Crystal record: Zr3ZnGa3Ge2 (P-62m)

This crystal was derived from Sc3ZnGa3Ge2 (P-62m) by replacing Sc by Zr.

How was it computed?
The geometry is from r2SCAN (our DFT code, 500 eV cutoff) under symmetry constraints. Single-point runs followed with the hybrid HSE06 (our DFT code). Values from PBEsol (our DFT code) and the machine-learned potential MACE-MPA-0 follow a separate relaxation.

Computing times, on virtual CPUs of a shared Intel Xeon server
Method | k-points | One run
r2SCAN (our DFT code) | 5×5×8 | 65 s on 1 CPU
PBEsol (our DFT code) | 5×5×8 | 38 s on 1 CPU
OFR2 (VASP) | 5×5×8 | not given
rSCAN (GPAW) | 5×5×8 | not given
HSE06 (our DFT code) | 5×5×8 | 77 s on 6 CPUs
HSE12 (our DFT code) | 5×5×8 | 83 s on 6 CPUs
MACE-MPA-0 | n/a | under 1 s on 1 CPU
One run is the wall time to compute the 9-atom cell from scratch, at fixed geometry with those k-points, plus any analysis of its bands, orbitals and charges, which differs between methods.

HSE06 tends to make a metal's bands too wide and its moments too large, so a GGA is often nearer to measurement. The density of states is a broadened average over interpolated bands, and can be 20% or more from the value at the Fermi level itself.

Where are the atoms?
data_Zr3ZnGa3Ge2
_symmetry_space_group_name_H-M 'P-62m'
_symmetry_Int_Tables_number 189
_cell_length_a 6.904
_cell_length_b 6.904
_cell_length_c 3.791
_cell_angle_alpha 90
_cell_angle_beta 90
_cell_angle_gamma 120
loop_
_atom_site_label
_atom_site_fract_x
_atom_site_fract_y
_atom_site_fract_z
Zr1 0 0.6122 0
Zn1 0 0 0
Ga1 0 0.2601 0.5
Ge1 0.3333 0.6667 0.5

What does the calculation predict?
Property | r2SCAN | HSE06 | PBEsol | MACE-MPA-0
Formation energy (eV/atom) | −0.480 | n/a | −0.512 | −0.469
Volume per atom (Å³) | 17.39 | n/a | 17.02 | 17.72
Bulk modulus (GPa) | n/a | n/a | n/a | 109
Density of states at E_F (states/eV per atom) | 0.52 | 0.41 | 0.53 | n/a
Highest phonon at Γ (cm⁻¹) | n/a | n/a | 233 | 228

It has no band gap in r2SCAN, and the states at the Fermi level are mainly Zr d. It has none in HSE06 or HSE12 either.

What is known of its stability?
At 0 K, PBEsol finds almost no stiffness against one strain.